Hf6Al2C (Fm-3m)

Hf6Al2C was built from V6Al2C (Immm) by replacing V by Hf.

PBEsol: plane-wave DFT (GPAW), gave the structure
SevenNet-0: machine-learned potential, relaxed for itself

Computing times, on virtual CPUs of a shared AMD EPYC server
Method | k-points | One run
PBEsol (GPAW) | 8×8×8 | 4.2 min on 8 CPUs
r2SCAN (VASP) | 8×8×8 | not given
MS1 (VASP) | 8×8×8 | not given
SevenNet-0 | n/a | under 1 s on 1 CPU
One run is the wall time to compute the 9-atom cell from scratch, at fixed geometry with those k-points, plus any analysis of its bands, orbitals and charges, which differs between methods.

The formation energy's elemental references include diamond-cubic C. The density of states is a broadened average over interpolated bands, and can be 20% or more from the value at the Fermi level itself.

{"space_group": "Fm-3m (No. 225)", "abc_angstrom": [8.754, 8.754, 8.754], "angles": [90, 90, 90], "sites": [["C", "4a", 0, 0, 0], ["Al", "8c", 0.25, 0.25, 0.25], ["Hf", "24e", 0, 0, 0.2547]]}

Property | Method and value
Formation energy (eV/atom) | PBEsol gives −0.350, SevenNet-0 gives −0.465
Volume per atom (Å³) | PBEsol gives 18.63, SevenNet-0 gives 18.81
Bulk modulus (GPa) | SevenNet-0 gives 112
Density of states at E_F (states/eV per atom) | PBEsol gives 1.27

It has no band gap in PBEsol, and the states at the Fermi level are mainly Hf d.

At 0 K, SevenNet-0 finds no imaginary vibration in a supercell of 72 atoms.